Relaxed structures: Sn2SiGe2

In Sn2SiGe2, every Sn atom was replaced by Mg or Pt. Each began in the structure of Sn2SiGe2, and the atoms and the lattice relaxed within its symmetry.

Mg2SiGe2 (R3m), unstable to distortion according to a learned potential, relaxed in PBEsol (VASP):
{"group": "R3m", "cell": {"a": 3.662, "c": 62.712}, "sites": [["Ge", "3a", 0, 0, 0.1059], ["Ge", "3a", 0, 0, 0.4575], ["Ge", "3a", 0, 0, 0.4962], ["Ge", "3a", 0, 0, 0.8826], ["Mg", "3a", 0, 0, 0.0639], ["Mg", "3a", 0, 0, 0.2443], ["Mg", "3a", 0, 0, 0.2911], ["Mg", "3a", 0, 0, 0.6611], ["Si", "3a", 0, 0, 0.7026], ["Si", "3a", 0, 0, 0.8449]]}

Pt2SiGe2 (R3m), unstable to distortion according to a learned potential, relaxed in PBEsol (VASP):
{"group": "R3m", "cell": {"a": 3.944, "c": 45.703}, "sites": [["Ge", "3a", 0, 0, 0.0906], ["Ge", "3a", 0, 0, 0.4442], ["Ge", "3a", 0, 0, 0.4978], ["Ge", "3a", 0, 0, 0.9009], ["Pt", "3a", 0, 0, 0.0356], ["Pt", "3a", 0, 0, 0.2515], ["Pt", "3a", 0, 0, 0.3059], ["Pt", "3a", 0, 0, 0.6632], ["Si", "3a", 0, 0, 0.7125], ["Si", "3a", 0, 0, 0.8478]]}
